Computed properties of CrWMo2C2N2 (P-3m1)

This crystal was derived from CrMoCN (P-3m1; itself made from MoN by substitution) by making a 2 + 2 superlattice of Cr and Ti (0001) planes, then replacing Ti by W.

Method
r2SCAN: meta-GGA DFT (VASP), gave the structure
PBEsol: plane-wave DFT (Quantum ESPRESSO), relaxed for itself
MACE-MPA-0: machine-learned potential, relaxed for itself

Computing times, on virtual CPUs of a shared Intel Xeon server
Method | k-points | One run
r2SCAN (VASP) | 13×13×2 | not given
r2SCAN (GPAW) | 13×13×2 | 8.6 min on 8 CPUs
PBEsol (Quantum ESPRESSO) | 13×13×2 | not given
HSE06 (VASP) | 8×8×1 | not given
MACE-MPA-0 | n/a | under 1 s on 1 CPU
PBEsol+DMFT (w2dynamics) | 14×14×2 | not given
One run is the wall time to compute the 16-atom cell from scratch, at fixed geometry with those k-points, plus any analysis of its bands, orbitals and charges, which differs between methods. DMFT's k-points and times are for primitive cells, which can have fewer atoms, and one run covers its bands and all the iterations of its loop.

The properties listed below are for a state with no moment on Cr. The formation energy's elemental references include diamond-cubic C. The density of states is a broadened average over interpolated bands, and can be 20% or more from the value at the Fermi level itself.

Structure
data_CrWMo2C2N2
_symmetry_space_group_name_H-M 'P-3m1'
_symmetry_Int_Tables_number 164
_cell_length_a 2.842
_cell_length_b 2.842
_cell_length_c 22.317
_cell_angle_alpha 90
_cell_angle_beta 90
_cell_angle_gamma 120
loop_
_atom_site_label
_atom_site_fract_x
_atom_site_fract_y
_atom_site_fract_z
C1 0.3333 0.6667 0.1911
C2 0.6667 0.3333 0.3238
N1 0.3333 0.6667 0.0667
N2 0.6667 0.3333 0.436
W1 0 0 0.1294
Cr1 0 0 0.3793
Mo1 0 0 0
Mo2 0 0 0.5
Mo3 0 0 0.2576

Properties
Formation energy (eV/atom): r2SCAN gives −0.272, PBEsol gives −0.383, MACE-MPA-0 gives −0.169
Volume per atom (Å³): r2SCAN gives 9.76, PBEsol gives 9.54, MACE-MPA-0 gives 9.72
Bulk modulus (GPa): MACE-MPA-0 gives 415
Density of states within 0.4 eV of E_F (states/eV per atom): r2SCAN gives 0.36, PBEsol gives 0.36

It has no band gap in r2SCAN, and the states at the Fermi level are mainly Mo d and Cr d. Dynamical mean-field theory (PBEsol+DMFT in w2dynamics; U = 5.7 eV and J = 0.7 eV on Cr d; U = 3.7 eV and J = 0.53 eV on Mo d; a static U of 6 eV on N p) describes the paramagnet at 600 K. Such results depend on U and J, and some true Mott insulators stay metals. The paramagnet is a Fermi liquid. It has a mass enhancement of 1.2 and no large unscreened d moment.

Stability
At 0 K, MACE-MPA-0 finds no imaginary vibration in a supercell of 64 atoms.